Computed properties of BaCuP (I41md)

BaCuP was modelled from BaAgP (I41md) by replacing Ag by Cu.

PBEsol: plane-wave DFT (our DFT code), gave the structure
HSE06: hybrid DFT (our DFT code), at the PBEsol geometry
HISS+SOC: hybrid DFT (our DFT code), at the PBEsol geometry

Computing times, on virtual CPUs of a shared AMD EPYC server
Method | k-points | One run
PBEsol (our DFT code) | 9×9×9 | 68 s on 1 CPU
r2SCAN (our DFT code) | 9×9×9 | 2.2 min on 1 CPU
HSE06 (our DFT code) | 5×5×5 | 62 s on 2 CPUs
HISS+SOC (our DFT code) | 5×5×5 | 2.8 min on 6 CPUs
One run is the wall time to compute the 6-atom cell from scratch, at fixed geometry with those k-points, plus any analysis of its bands, orbitals and charges, which differs between methods.

The formation energy's elemental references include orthorhombic P. For the thermal conductivity, force constants were fitted to randomly displaced supercells, with k-meshes of their own, for the phonons' Boltzmann equation with three-phonon, four-phonon and isotope scattering. The crystal is perfect, ordered and at its 0 K volume, and conduction and scattering by electrons are left out. With PBEsol, half of about 90 measured crystals came within a fifth and nine in ten within a factor of 1.7, not counting the softest and most anharmonic, for which no value is given. Heat that tunnels between modes is added, by Wigner's formula. Where vibrations are sensitive to thermal motion, as here, PBEsol has typically come out a sixth too low. HISS is a doubly range-separated hybrid on PBE, with exact exchange only at middle range.

The crystal is tetragonal, I41md (No. 109), with a = 4.307 Å, c = 14.332 Å. Its sites are P 4a (0, 0, 0.4176); Cu 4a (0, 0, 0.5847); Ba 4a (0, 0, 0.9991).

Property | Method and value
Band gap (eV) | PBEsol gives 0.19, HSE06 gives 0.93, HISS+SOC gives 1.21
Formation energy (eV/atom) | PBEsol gives −0.741
Volume per atom (Å³) | PBEsol gives 22.16
Mean lattice thermal conductivity at 300 K (W/(m K)) | PBEsol gives 2.07
Bulk modulus (GPa) | PBEsol gives 65
Shear modulus (GPa) | PBEsol gives 38

The PBEsol gap is so narrow that the bands may be crossed or inverted. VdW-DF2 in the program VASP disagrees on the volume per atom, giving 25.67 Å³.

A sample of this composition has been made, with a cell that fits P63/mmc (Mewis, 1979).

At 0 K, PBEsol finds no imaginary vibration at the zone centre.